Relaxed structures: BaCu2InS4

In BaCu2InS4, a fraction x of the S atoms was replaced by Se. Every composition used one cell of 8 atoms with 4 of these sites, and the atoms and the lattice relaxed.

BaCu2InS4 (I-42m), relaxed in PBEsol (VASP):
{"group": "I-42m", "cell": {"a": 6.468, "c": 8.201}, "sites": [["Ba", "2a", 0, 0, 0], ["Cu", "4d", 0, 0.5, 0.25], ["In", "2b", 0, 0, 0.5], ["S", "8i", 0.2105, 0.2105, 0.31]]}

BaCu2InS4 (I-42m), relaxed in N12 (VASP):
{"group": "I-42m", "cell": {"a": 6.477, "c": 8.233}, "sites": [["Ba", "2a", 0, 0, 0], ["Cu", "4d", 0, 0.5, 0.25], ["In", "2b", 0, 0, 0.5], ["S", "8i", 0.2089, 0.2089, 0.3131]]}

BaCu2InSeS3 (Cm), relaxed in PBEsol (VASP):
{"group": "Cm", "cell": {"a": 8.274, "b": 9.255, "c": 6.183, "beta": 131.4}, "sites": [["Ba", "2a", 0.4959, 0.5, 0.9921], ["Cu", "4b", 0.0042, 0.2406, 0.4982], ["In", "2a", 0.0016, 0.5, 0.0158], ["S", "2a", 0.3985, 0.5, 0.4198], ["S", "4b", 0.3091, 0.2108, 0], ["Se", "2a", 0.4774, 0, 0.5759]]}

BaCu2InSeS3 (Cm), relaxed in N12 (VASP):
{"group": "Cm", "cell": {"a": 8.318, "b": 9.265, "c": 6.21, "beta": 131.52}, "sites": [["Ba", "2a", 0.4962, 0.5, 0.9926], ["Cu", "4b", 0.0038, 0.2397, 0.4979], ["In", "2a", 0.001, 0.5, 0.014], ["S", "2a", 0.3928, 0.5, 0.4172], ["S", "4b", 0.3125, 0.2091, 0.0008], ["Se", "2a", 0.4773, 0, 0.5788]]}

BaCu2InSe2S2 (Fmm2), relaxed in PBEsol (VASP):
{"group": "Fmm2", "cell": {"a": 9.37, "b": 9.4, "c": 8.349}, "sites": [["Ba", "4a", 0, 0, 0.999], ["Cu", "8b", 0.25, 0.25, 0.2603], ["In", "4a", 0, 0, 0.4876], ["S", "8d", 0.2108, 0, 0.308], ["Se", "8c", 0, 0.2113, 0.6884]]}

BaCu2InSe2S2 (Fmm2), relaxed in N12 (VASP):
{"group": "Fmm2", "cell": {"a": 9.374, "b": 9.446, "c": 8.39}, "sites": [["Ba", "4a", 0, 0, 0.999], ["Cu", "8b", 0.25, 0.25, 0.2599], ["In", "4a", 0, 0, 0.4881], ["S", "8d", 0.209, 0, 0.3108], ["Se", "8c", 0, 0.21, 0.6857]]}

BaCu2InSe3S (Cm), relaxed in PBEsol (VASP):
{"group": "Cm", "cell": {"a": 8.402, "b": 9.517, "c": 6.283, "beta": 130.96}, "sites": [["Ba", "2a", 0.4999, 0.5, 0.9976], ["Cu", "4b", 0.493, 0.261, 0.4974], ["In", "2a", 0.0127, 0.5, 0.0136], ["S", "2a", 0.3986, 0.5, 0.4214], ["Se", "2a", 0.4836, 0, 0.5754], ["Se", "4b", 0.3096, 0.2119, 0.9986]]}

BaCu2InSe3S (Cm), relaxed in N12 (VASP):
{"group": "Cm", "cell": {"a": 8.462, "b": 9.557, "c": 6.313, "beta": 131.17}, "sites": [["Ba", "2a", 0.4995, 0.5, 0.9967], ["Cu", "4b", 0.4933, 0.2628, 0.4976], ["In", "2a", 0.0118, 0.5, 0.012], ["S", "2a", 0.3932, 0.5, 0.418], ["Se", "2a", 0.4833, 0, 0.5784], ["Se", "4b", 0.3128, 0.2105, 0.9999]]}

BaCu2InSe4 (I-42m), relaxed in PBEsol (VASP):
{"group": "I-42m", "cell": {"a": 6.809, "c": 8.448}, "sites": [["Ba", "2a", 0, 0, 0], ["Cu", "4d", 0, 0.5, 0.25], ["In", "2b", 0, 0, 0.5], ["Se", "8i", 0.212, 0.212, 0.3082]]}

BaCu2InSe4 (I-42m), relaxed in N12 (VASP):
{"group": "I-42m", "cell": {"a": 6.833, "c": 8.505}, "sites": [["Ba", "2a", 0, 0, 0], ["Cu", "4d", 0, 0.5, 0.25], ["In", "2b", 0, 0, 0.5], ["Se", "8i", 0.2104, 0.2104, 0.3103]]}
